Crystal record: BeCd2HgTe4 (I-42m)

BeCd2HgTe4 was derived from BeCd3Te4 (I-42m) by replacing 33.3% of the Cd by Hg in an ordered pattern.

How was it computed?
Structure relaxed by HSE06 in our DFT code. Also run on that structure: TASK (GPAW). Relaxed separately: r2SCAN (our DFT code) and the machine-learned potential PET-OMat-S.

Computing times, on virtual CPUs of a shared AMD EPYC server
Method | k-points | One run
HSE06 (our DFT code) | 5×5×5 | 77 s on 6 CPUs
r2SCAN (our DFT code) | 5×5×5 | 92 s on 1 CPU
TASK (GPAW) | 5×5×5 | not given
TPSSh (VASP) | 3×3×3 | not given
PET-OMat-S | n/a | under 1 s on 1 CPU
One run is the wall time to compute the 8-atom cell from scratch, at fixed geometry with those k-points, plus any analysis of its bands, orbitals and charges, which differs between methods. Semilocal runs correct the energies, forces and stresses of TPSSh (VASP) for a coarse k-mesh, and a single run's time leaves them out.

Spin-orbit coupling is left out of the properties listed below, though the crystal holds Hg and Te.

What does the calculation predict?
Property | Method and value
Band gap (eV) | HSE06 gives 1.50, r2SCAN gives 1.10, TASK gives 1.64
Formation energy (eV/atom) | HSE06 gives −0.473, r2SCAN gives −0.432, PET-OMat-S gives −0.348
Volume per atom (Å³) | HSE06 gives 31.48, r2SCAN gives 31.59, PET-OMat-S gives 32.41
Bulk modulus (GPa) | PET-OMat-S gives 39
Harmonic-mean electron mass (m_e) | r2SCAN gives 0.106, TASK gives 0.153
Harmonic-mean hole mass (m_e) | r2SCAN gives 0.22, TASK gives 0.27
Shear modulus (GPa) | PET-OMat-S gives 17
Debye temperature from elasticity (K) | PET-OMat-S gives 176

In HSE06 the gap is direct. GAM in the program VASP disagrees on the formation energy, giving −0.145 eV/atom. All-electron WC in the program FLEUR disagrees on the band gap, giving 0.63 eV.

What is known of its stability?
At 0 K, HSE06 finds no imaginary vibration at the zone centre.

Where are the atoms?
The crystal is tetragonal, I-42m (No. 121), with a = 6.318 Å, c = 12.618 Å. Its sites are Be 2b (0, 0, 1/2); Hg 2a (0, 0, 0); Cd 4d (0, 1/2, 1/4); Te 8i (0.276, 0.276, 0.1143). Be has 4 Te at 2.46 Å; Cd has 4 Te at 2.82 Å; Hg has 4 Te at 2.86 Å.